Computed properties of Ge3As4 (Fd-3m)

Ge3As4 was modelled from Hf3N4 (Fd-3m) by replacing Hf by Ge, then replacing N by As.

Method
PBEsol: plane-wave DFT (GPAW), gave the structure
SevenNet-0: machine-learned potential, relaxed for itself

Computing times, on virtual CPUs of a shared server
Method | k-points | One run
PBEsol (GPAW) | 6×6×6 | 2.7 min on 6 CPUs
SevenNet-0 | n/a | under 1 s on 1 CPU
One run is the wall time to compute the 14-atom cell from scratch, at fixed geometry with those k-points, plus any analysis of its bands, orbitals and charges, which differs between methods.

A machine-learned potential finds that this structure, once disturbed, distorts and gains at least 136 meV per atom. The density of states is a broadened average over interpolated bands, and can be 20% or more from the value at the Fermi level itself.

Structure
The crystal is cubic, Fd-3m (No. 227, origin choice 1), with a = 10.734 Å. Its sites are As 32e (0.1166, 0.1166, 0.3834); Ge 16d (0.1250, 0.1250, 0.6250), 8a (0, 0, 0).

Properties
Property | PBEsol | SevenNet-0
Formation energy (eV/atom) | 0.228 | 0.088
Volume per atom (Å³) | 22.08 | 23.01
Bulk modulus (GPa) | n/a | 66
Density of states within 0.4 eV of E_F (states/eV per atom) | 0.56 | n/a

It has no band gap in PBEsol, and the states at the Fermi level are mainly As p.

Stability
At 0 K, SevenNet-0 finds no imaginary vibration at the zone centre. In PBEsol it is unstable against its elements.